CdCoO2 (P3m1)

CdCoO2 was derived from CdZnO2 (P3m1; itself made from ZnO by substitution) by replacing Zn by Co.

PBEsol: plane-wave DFT (VASP), gave the structure
PET-OMat-S: machine-learned potential, relaxed for itself
LDA: plane-wave DFT (Quantum ESPRESSO), at the PBEsol geometry

Computing times, on virtual CPUs of a shared server
Method | k-points | One run
PBEsol (VASP) | 12×12×3 | not given
LDA (Quantum ESPRESSO) | 12×12×3 | 4 min on 4 CPUs
PET-OMat-S | n/a | under 1 s on 1 CPU
One run is the wall time to compute the 8-atom cell from scratch, at fixed geometry with those k-points, plus any analysis of its bands, orbitals and charges, which differs between methods.

The density of states is a broadened average over interpolated bands, and can be 20% or more from the value at the Fermi level itself. PBEsol often misses the gap of magnetic compounds like this one. Bulk CdCoO2 was computed with parallel spins. At its relaxed geometry under PBEsol, one antiparallel start ends about 55 meV per magnetic atom lower, so the moment, gap and stability given are not the ground state's.

Trigonal, P3m1 (No. 156), with a = 3.338 Å, c = 11.121 Å
O 1b (1/3, 2/3, 0.3993), 1a (0, 0, 0.1898), 1b (1/3, 2/3, 0.9761), 1a (0, 0, 0.6848)
Co 1b (1/3, 2/3, 0.2302), 1a (0, 0, 0.0155)
Cd 1b (1/3, 2/3, 0.7734), 1a (0, 0, 0.4914)

At 0 K, PET-OMat-S finds no imaginary vibration in a supercell of 32 atoms.

Property | Method and value
Formation energy (eV/atom) | PBEsol gives −0.762
Spin moment per atom (μB) | PBEsol gives 0.76, LDA gives 0.76
Volume per atom (Å³) | PBEsol gives 13.42, PET-OMat-S gives 14.58
Bulk modulus (GPa) | PET-OMat-S gives 107
Density of states at E_F (states/eV per atom) | PBEsol gives 0.75, LDA gives 0.86

It has no band gap in PBEsol, and the states at the Fermi level are mainly Co d. Local-orbital RPBE in the program SIESTA disagrees on the density of states at E_F, giving 0.30 states/eV per atom.